Relaxed structures: MgNi3

One point defect at a time was put into MgNi3: Ni vacancy (16-fold site); Mg-on-Ni antisite (16-fold site); Ni vacancy (12-fold site). The perfect cell has 24 atoms. Its lattice was held, and the atoms relaxed.

MgNi3 (P-4m2), relaxed in PBEsol:
{"group": "P-4m2", "cell": {"a": 4.686, "c": 6.645}, "sites": [["Mg", "1a", 0, 0, 0], ["Mg", "2g", 0, 0.5, 0.7358], ["Ni", "1c", 0.5, 0.5, 0.5], ["Ni", "4j", 0, 0.2526, 0.3769], ["Ni", "4k", 0.2528, 0.5, 0.1284]]}

MgNi3 (P-4m2), relaxed in r2SCAN+rVV10:
{"group": "P-4m2", "cell": {"a": 4.678, "c": 6.636}, "sites": [["Mg", "1a", 0, 0, 0], ["Mg", "2g", 0, 0.5, 0.7358], ["Ni", "1c", 0.5, 0.5, 0.5], ["Ni", "4j", 0, 0.2526, 0.3766], ["Ni", "4k", 0.2526, 0.5, 0.1282]]}

A neutral Ni vacancy (16-fold site) in MgNi3 (P-4m2), 24-atom cell, relaxed in r2SCAN:
{"group": "I-42m", "cell": {"a": 6.638, "c": 13.317}, "sites": [["Mg", "4d", 0, 0.5, 0.25], ["Mg", "8i", 0.2426, 0.2426, 0.1153], ["Ni", "2b", 0, 0, 0.5], ["Ni", "8i", 0.1229, 0.1229, 0.3128], ["Ni", "8i", 0.1265, 0.1265, 0.8121], ["Ni", "16j", 0.1194, 0.3694, 0.4366]]}

A neutral Ni vacancy (16-fold site) in MgNi3 (P-4m2), 24-atom cell, relaxed in PBEsol:
{"group": "I-42m", "cell": {"a": 6.627, "c": 13.29}, "sites": [["Mg", "4d", 0, 0.5, 0.25], ["Mg", "8i", 0.2421, 0.2421, 0.1152], ["Ni", "2b", 0, 0, 0.5], ["Ni", "8i", 0.1227, 0.1227, 0.3131], ["Ni", "8i", 0.1265, 0.1265, 0.8121], ["Ni", "16j", 0.1198, 0.3696, 0.4367]]}

A neutral Ni vacancy (16-fold site) in MgNi3 (P-4m2), 24-atom cell, relaxed in r2SCAN+rVV10:
{"group": "I-42m", "cell": {"a": 6.615, "c": 13.272}, "sites": [["Mg", "4d", 0, 0.5, 0.25], ["Mg", "8i", 0.2427, 0.2427, 0.1154], ["Ni", "2b", 0, 0, 0.5], ["Ni", "8i", 0.1229, 0.1229, 0.3129], ["Ni", "8i", 0.1264, 0.1264, 0.8122], ["Ni", "16j", 0.1198, 0.3696, 0.4367]]}

A neutral Mg-on-Ni antisite (16-fold site) in MgNi3 (P-4m2), 24-atom cell, relaxed in r2SCAN:
{"group": "I-42m", "cell": {"a": 6.638, "c": 13.317}, "sites": [["Mg", "2a", 0, 0, 0], ["Mg", "4d", 0, 0.5, 0.25], ["Mg", "8i", 0.2419, 0.2419, 0.6209], ["Ni", "2b", 0, 0, 0.5], ["Ni", "8i", 0.1243, 0.1243, 0.813], ["Ni", "8i", 0.1248, 0.1248, 0.313], ["Ni", "16j", 0.1236, 0.3722, 0.438]]}

A neutral Mg-on-Ni antisite (16-fold site) in MgNi3 (P-4m2), 24-atom cell, relaxed in PBEsol:
{"group": "I-42m", "cell": {"a": 6.627, "c": 13.29}, "sites": [["Mg", "2a", 0, 0, 0], ["Mg", "4d", 0, 0.5, 0.25], ["Mg", "8i", 0.242, 0.242, 0.621], ["Ni", "2b", 0, 0, 0.5], ["Ni", "8i", 0.1244, 0.1244, 0.8131], ["Ni", "8i", 0.1246, 0.1246, 0.3131], ["Ni", "16j", 0.1235, 0.3721, 0.438]]}

A neutral Mg-on-Ni antisite (16-fold site) in MgNi3 (P-4m2), 24-atom cell, relaxed in r2SCAN+rVV10:
{"group": "I-42m", "cell": {"a": 6.615, "c": 13.272}, "sites": [["Mg", "2a", 0, 0, 0], ["Mg", "4d", 0, 0.5, 0.25], ["Mg", "8i", 0.2421, 0.2421, 0.621], ["Ni", "2b", 0, 0, 0.5], ["Ni", "8i", 0.1244, 0.1244, 0.813], ["Ni", "8i", 0.1248, 0.1248, 0.313], ["Ni", "16j", 0.1236, 0.3722, 0.438]]}

A neutral Ni vacancy (12-fold site) in MgNi3 (P-4m2), 24-atom cell, relaxed in r2SCAN:
23
Lattice="-4.6941 4.6941 0 -4.6941 -4.6941 0 4.6941 0 6.6585" pbc="T T T"
Ni -7.085 -1.166 0.903
Ni -2.328 -1.197 0.855
Ni -7.085 1.166 0.903
Ni -2.328 1.197 0.855
Mg -4.689 -2.344 1.76
Mg -4.689 2.344 1.76
Ni -5.919 0 2.499
Ni -3.521 0 2.506
Ni -1.182 0 2.532
Ni -2.311 -2.258 3.351
Ni -2.311 2.258 3.351
Ni 0.053 -1.168 4.103
Ni 0.053 1.168 4.103
Ni -4.725 -1.196 4.151
Ni -4.725 1.196 4.151
Mg 2.335 0 4.844
Mg -2.358 0 4.915
Ni -1.184 -2.288 5.806
Ni 1.189 -2.349 5.802
Ni -1.184 2.288 5.806
Ni 1.189 2.349 5.802
Mg 4.665 0 6.64
Mg 0.016 0 6.653

A neutral Ni vacancy (12-fold site) in MgNi3 (P-4m2), 24-atom cell, relaxed in PBEsol:
23
Lattice="-4.6859 4.6859 0 -4.6859 -4.6859 0 4.6859 0 6.6448" pbc="T T T"
Ni -7.077 -1.166 0.905
Ni -2.325 -1.194 0.853
Ni -7.077 1.166 0.905
Ni -2.325 1.194 0.853
Mg -4.68 -2.342 1.756
Mg -4.68 2.342 1.756
Ni -5.916 0 2.501
Ni -3.517 0 2.502
Ni -1.18 0 2.525
Ni -2.303 -2.254 3.344
Ni -2.303 2.254 3.344
Ni -4.716 -1.193 4.141
Ni 0.057 -1.166 4.091
Ni -4.716 1.193 4.141
Ni 0.057 1.166 4.091
Mg 2.33 0 4.835
Mg -2.352 0 4.904
Ni -1.182 -2.281 5.793
Ni 1.188 -2.345 5.788
Ni -1.182 2.281 5.793
Ni 1.188 2.345 5.788
Mg 0.013 0 6.642
Mg 4.658 0 6.627

A neutral Ni vacancy (12-fold site) in MgNi3 (P-4m2), 24-atom cell, relaxed in r2SCAN+rVV10:
23
Lattice="-4.6777 4.6777 0 -4.6777 -4.6777 0 4.6777 0 6.6358" pbc="T T T"
Ni -2.319 -1.192 0.849
Ni -2.319 1.192 0.849
Ni -7.063 -1.162 0.904
Ni -7.063 1.162 0.904
Mg -4.674 -2.335 1.752
Mg -4.674 2.335 1.752
Ni -5.903 0 2.495
Ni -3.508 0 2.497
Ni -1.175 0 2.521
Ni -2.309 -2.255 3.338
Ni -2.309 2.255 3.338
Ni -4.708 -1.193 4.139
Ni 0.06 -1.164 4.085
Ni -4.708 1.193 4.139
Ni 0.06 1.164 4.085
Mg 2.329 0 4.833
Mg -2.348 0 4.897
Ni -1.18 -2.276 5.786
Ni 1.184 -2.341 5.784
Ni -1.18 2.276 5.786
Ni 1.184 2.341 5.784
Mg 0.015 0 6.631
Mg 4.652 0 6.619
